Computed properties of TaTiPtSe6 (Cm)

This crystal was derived from TaSnPtSe6 (Cm; itself made from SnSe2 by substitution) by replacing Sn by Ti.

VASP relaxed the cell in r2SCAN+rVV10, with PBE PAW potentials (Ti_sv, Se, Ta_pv, Pt), a 450 eV cutoff, Gaussian smearing of 0.1 eV. That geometry also served for the hybrid HSE06 (VASP). A copy was also relaxed with rev-vdW-DF2 (VASP).

Computing times, on virtual CPUs of a shared AMD EPYC server
Method | k-points | One run
r2SCAN+rVV10 (VASP) | 9×9×4 | 4.3 min on 8 CPUs
rev-vdW-DF2 (VASP) | 9×9×4 | 2.6 min on 6 CPUs
HSE06 (VASP) | 8×8×4 | 78 min on 16 CPUs
One run is the wall time to compute the 9-atom cell from scratch, at fixed geometry with those k-points, plus any analysis of its bands, orbitals and charges, which differs between methods. HSE06 (VASP) takes its exact exchange from every second k-point along each axis.

HSE06 tends to make a metal's bands too wide and its moments too large, so a GGA is often nearer to measurement. The density of states is a broadened average over interpolated bands, and can be 20% or more from the value at the Fermi level itself.

Property | r2SCAN+rVV10 | HSE06 | rev-vdW-DF2
Formation energy (eV/atom) | −0.836 | n/a | −0.709
Volume per atom (Å³) | 22.58 | n/a | 21.97
Density of states at E_F (states/eV per atom) | 0.51 | 0.28 | 0.51

It has no band gap in r2SCAN+rVV10. It has none in HSE06 either.

{"space_group": "Cm (No. 8)", "abc_angstrom": [13.601, 3.596, 8.712], "angles": [90, 107.48, 90], "sites": [["Se", "2a", 0.3717, 0, 0.9675], ["Se", "2a", 0.6404, 0, 0.0344], ["Se", "2a", 0.0305, 0, 0.3066], ["Se", "2a", 0.3102, 0, 0.3564], ["Se", "2a", 0.6858, 0, 0.6436], ["Se", "2a", 0.9681, 0, 0.7037], ["Ti", "2a", 0.6666, 0, 0.3341], ["Ta", "2a", 0.3208, 0, 0.6475], ["Pt", "2a", 0.006, 0, 0.0061]]}